Relaxed structures: AsTe

The crystal structure of AsTe was changed from rocksalt to NiAs type, zinc blende or wurtzite. The composition was held, and the atoms and the lattice relaxed within each structure's symmetry.

AsTe (P63/mmc), started as NiAs type, unstable to distortion according to a learned potential, relaxed in r2SCAN (VASP):
{"group": "P6_3/mmc", "cell": {"a": 3.997, "c": 7.477}, "sites": [["As", "2a", 0, 0, 0], ["Te", "2c", "1/3", "2/3", 0.25]]}

AsTe (P63/mmc), started as NiAs type, unstable to distortion according to a learned potential, relaxed in PBEsol (VASP):
{"group": "P6_3/mmc", "cell": {"a": 3.924, "c": 7.501}, "sites": [["As", "2a", 0, 0, 0], ["Te", "2c", "1/3", "2/3", 0.25]]}

AsTe (P63/mmc), started as NiAs type, unstable to distortion according to a learned potential, relaxed in PBE (Quantum ESPRESSO):
{"group": "P6_3/mmc", "cell": {"a": 4.015, "c": 7.546}, "sites": [["As", "2a", 0, 0, 0], ["Te", "2c", "1/3", "2/3", 0.25]]}

AsTe (P63/mmc), started as NiAs type, unstable to distortion according to a learned potential, relaxed in r2SCAN+D3(BJ) (VASP):
{"group": "P6_3/mmc", "cell": {"a": 3.955, "c": 7.466}, "sites": [["As", "2a", 0, 0, 0], ["Te", "2c", "1/3", "2/3", 0.25]]}

AsTe (F-43m), unstable to distortion according to a learned potential, relaxed in r2SCAN (VASP):
{"group": "F-43m", "cell": {"a": 6.586}, "sites": [["As", "4a", 0, 0, 0], ["Te", "4d", 0.25, 0.25, 0.75]]}

AsTe (F-43m), unstable to distortion according to a learned potential, relaxed in PBEsol (VASP):
{"group": "F-43m", "cell": {"a": 6.525}, "sites": [["As", "4a", 0, 0, 0], ["Te", "4d", 0.25, 0.25, 0.75]]}

AsTe (F-43m), unstable to distortion according to a learned potential, relaxed in PBE (Quantum ESPRESSO):
{"group": "F-43m", "cell": {"a": 6.635}, "sites": [["As", "4a", 0, 0, 0], ["Te", "4d", 0.25, 0.25, 0.75]]}

AsTe (F-43m), unstable to distortion according to a learned potential, relaxed in r2SCAN+D3(BJ) (VASP):
{"group": "F-43m", "cell": {"a": 6.544}, "sites": [["As", "4a", 0, 0, 0], ["Te", "4d", 0.25, 0.25, 0.75]]}

AsTe (P63/mmc), started as wurtzite, unstable to distortion according to a learned potential, relaxed in r2SCAN (VASP):
{"group": "P6_3/mmc", "cell": {"a": 4.975, "c": 5.877}, "sites": [["As", "2d", "1/3", "2/3", 0.75], ["Te", "2c", "1/3", "2/3", 0.25]]}

AsTe (P63/mmc), started as wurtzite, unstable to distortion according to a learned potential, relaxed in PBEsol (VASP):
{"group": "P6_3/mmc", "cell": {"a": 4.928, "c": 5.84}, "sites": [["As", "2d", "1/3", "2/3", 0.75], ["Te", "2c", "1/3", "2/3", 0.25]]}

AsTe (P63/mmc), started as wurtzite, unstable to distortion according to a learned potential, relaxed in PBE (Quantum ESPRESSO):
{"group": "P6_3/mmc", "cell": {"a": 5.008, "c": 5.924}, "sites": [["As", "2d", "1/3", "2/3", 0.75], ["Te", "2c", "1/3", "2/3", 0.25]]}

AsTe (P63/mmc), started as wurtzite, unstable to distortion according to a learned potential, relaxed in r2SCAN+D3(BJ) (VASP):
{"group": "P6_3/mmc", "cell": {"a": 4.941, "c": 5.848}, "sites": [["As", "2d", "1/3", "2/3", 0.75], ["Te", "2c", "1/3", "2/3", 0.25]]}
